Relaxed structures: Mg5ZnGa4

One point defect at a time was put into Mg5ZnGa4: Zn vacancy; Ga vacancy (site 2 of 2); Zn-on-Ga antisite (site 2 of 2). The perfect cell has 40 atoms. Its lattice was held, and the atoms relaxed.

Mg5ZnGa4 (P4/mmm), relaxed in PBEsol:
{"group": "P4/mmm", "cell": {"a": 3.289, "c": 16.989}, "sites": [["Ga", "2h", 0.5, 0.5, 0.1018], ["Ga", "2h", 0.5, 0.5, 0.3026], ["Mg", "1a", 0, 0, 0], ["Mg", "2g", 0, 0, 0.2018], ["Mg", "2g", 0, 0, 0.4043], ["Zn", "1d", 0.5, 0.5, 0.5]]}

A neutral Zn vacancy in Mg5ZnGa4 (P4/mmm), 40-atom cell, relaxed in r2SCAN:
{"group": "I4/mmm", "cell": {"a": 6.576, "c": 33.977}, "sites": [["Ga", "4e", 0, 0, 0.0948], ["Ga", "4e", 0, 0, 0.1996], ["Ga", "4e", 0, 0, 0.3014], ["Ga", "4e", 0, 0, 0.4012], ["Ga", "8g", 0, 0.5, 0.0972], ["Ga", "8g", 0, 0.5, 0.1989], ["Mg", "8f", 0.25, 0.25, 0.25], ["Mg", "16m", 0.2415, 0.2415, 0.4536], ["Mg", "16m", 0.248, 0.248, 0.1485], ["Zn", "2a", 0, 0, 0], ["Zn", "4c", 0, 0.5, 0]]}

A neutral Zn vacancy in Mg5ZnGa4 (P4/mmm), 40-atom cell, relaxed in PBEsol:
{"group": "I4/mmm", "cell": {"a": 6.578, "c": 33.978}, "sites": [["Ga", "4e", 0, 0, 0.0942], ["Ga", "4e", 0, 0, 0.1995], ["Ga", "4e", 0, 0, 0.3018], ["Ga", "4e", 0, 0, 0.4007], ["Ga", "8g", 0, 0.5, 0.097], ["Ga", "8g", 0, 0.5, 0.1988], ["Mg", "8f", 0.25, 0.25, 0.25], ["Mg", "16m", 0.2405, 0.2405, 0.4539], ["Mg", "16m", 0.2473, 0.2473, 0.1482], ["Zn", "2a", 0, 0, 0], ["Zn", "4c", 0, 0.5, 0]]}

A neutral Ga vacancy (site 2 of 2) in Mg5ZnGa4 (P4/mmm), 40-atom cell, relaxed in r2SCAN:
{"group": "I4mm", "cell": {"a": 6.576, "c": 33.977}, "sites": [["Ga", "2a", 0, 0, 0.1005], ["Ga", "2a", 0, 0, 0.1979], ["Ga", "2a", 0, 0, 0.3018], ["Ga", "2a", 0, 0, 0.5953], ["Ga", "2a", 0, 0, 0.7003], ["Ga", "2a", 0, 0, 0.8025], ["Ga", "2a", 0, 0, 0.9033], ["Ga", "4b", 0, 0.5, 0.0981], ["Ga", "4b", 0, 0.5, 0.199], ["Ga", "4b", 0, 0.5, 0.3017], ["Ga", "4b", 0, 0.5, 0.402], ["Mg", "8c", 0.2399, 0.2399, 0.4502], ["Mg", "8c", 0.2442, 0.2442, 0.3534], ["Mg", "8c", 0.2443, 0.2443, 0.0473], ["Mg", "8c", 0.2462, 0.2462, 0.6488], ["Mg", "8c", 0.2485, 0.2485, 0.2503], ["Zn", "2a", 0, 0, 0.5018], ["Zn", "2a", 0, 0, 0.9949], ["Zn", "4b", 0, 0.5, 0.499]]}

A neutral Ga vacancy (site 2 of 2) in Mg5ZnGa4 (P4/mmm), 40-atom cell, relaxed in PBEsol:
{"group": "I4mm", "cell": {"a": 6.578, "c": 33.978}, "sites": [["Ga", "2a", 0, 0, 0.1002], ["Ga", "2a", 0, 0, 0.1983], ["Ga", "2a", 0, 0, 0.3016], ["Ga", "2a", 0, 0, 0.5947], ["Ga", "2a", 0, 0, 0.7004], ["Ga", "2a", 0, 0, 0.8035], ["Ga", "2a", 0, 0, 0.9035], ["Ga", "4b", 0, 0.5, 0.0978], ["Ga", "4b", 0, 0.5, 0.1992], ["Ga", "4b", 0, 0.5, 0.3023], ["Ga", "4b", 0, 0.5, 0.4022], ["Mg", "8c", 0.2382, 0.2382, 0.4502], ["Mg", "8c", 0.2427, 0.2427, 0.3539], ["Mg", "8c", 0.2436, 0.2436, 0.0465], ["Mg", "8c", 0.2464, 0.2464, 0.6487], ["Mg", "8c", 0.2492, 0.2492, 0.2507], ["Zn", "2a", 0, 0, 0.502], ["Zn", "2a", 0, 0, 0.994], ["Zn", "4b", 0, 0.5, 0.4985]]}

A neutral Zn-on-Ga antisite (site 2 of 2) in Mg5ZnGa4 (P4/mmm), 40-atom cell, relaxed in r2SCAN:
{"group": "I4mm", "cell": {"a": 6.576, "c": 33.977}, "sites": [["Ga", "2a", 0, 0, 0.0982], ["Ga", "2a", 0, 0, 0.1994], ["Ga", "2a", 0, 0, 0.301], ["Ga", "2a", 0, 0, 0.5989], ["Ga", "2a", 0, 0, 0.6992], ["Ga", "2a", 0, 0, 0.8013], ["Ga", "2a", 0, 0, 0.9012], ["Ga", "4b", 0, 0.5, 0.0984], ["Ga", "4b", 0, 0.5, 0.1994], ["Ga", "4b", 0, 0.5, 0.3007], ["Ga", "4b", 0, 0.5, 0.4016], ["Mg", "8c", 0.2481, 0.2481, 0.3511], ["Mg", "8c", 0.2488, 0.2488, 0.4516], ["Mg", "8c", 0.2491, 0.2491, 0.548], ["Mg", "8c", 0.2496, 0.2496, 0.149], ["Mg", "8c", 0.2499, 0.2499, 0.7503], ["Zn", "2a", 0, 0, 0.4021], ["Zn", "2a", 0, 0, 0.499], ["Zn", "2a", 0, 0, 0.9999], ["Zn", "4b", 0, 0.5, 0.4999]]}

A neutral Zn-on-Ga antisite (site 2 of 2) in Mg5ZnGa4 (P4/mmm), 40-atom cell, relaxed in PBEsol:
{"group": "I4mm", "cell": {"a": 6.578, "c": 33.978}, "sites": [["Ga", "2a", 0, 0, 0.0981], ["Ga", "2a", 0, 0, 0.1994], ["Ga", "2a", 0, 0, 0.3008], ["Ga", "2a", 0, 0, 0.5988], ["Ga", "2a", 0, 0, 0.6992], ["Ga", "2a", 0, 0, 0.8018], ["Ga", "2a", 0, 0, 0.901], ["Ga", "4b", 0, 0.5, 0.0983], ["Ga", "4b", 0, 0.5, 0.1993], ["Ga", "4b", 0, 0.5, 0.3009], ["Ga", "4b", 0, 0.5, 0.4016], ["Mg", "8c", 0.2473, 0.2473, 0.3514], ["Mg", "8c", 0.2488, 0.2488, 0.4517], ["Mg", "8c", 0.249, 0.249, 0.5477], ["Mg", "8c", 0.2495, 0.2495, 0.1489], ["Mg", "8c", 0.2495, 0.2495, 0.7503], ["Zn", "2a", 0, 0, 0.4023], ["Zn", "2a", 0, 0, 0.499], ["Zn", "2a", 0, 0, 0.9998], ["Zn", "4b", 0, 0.5, 0.4998]]}
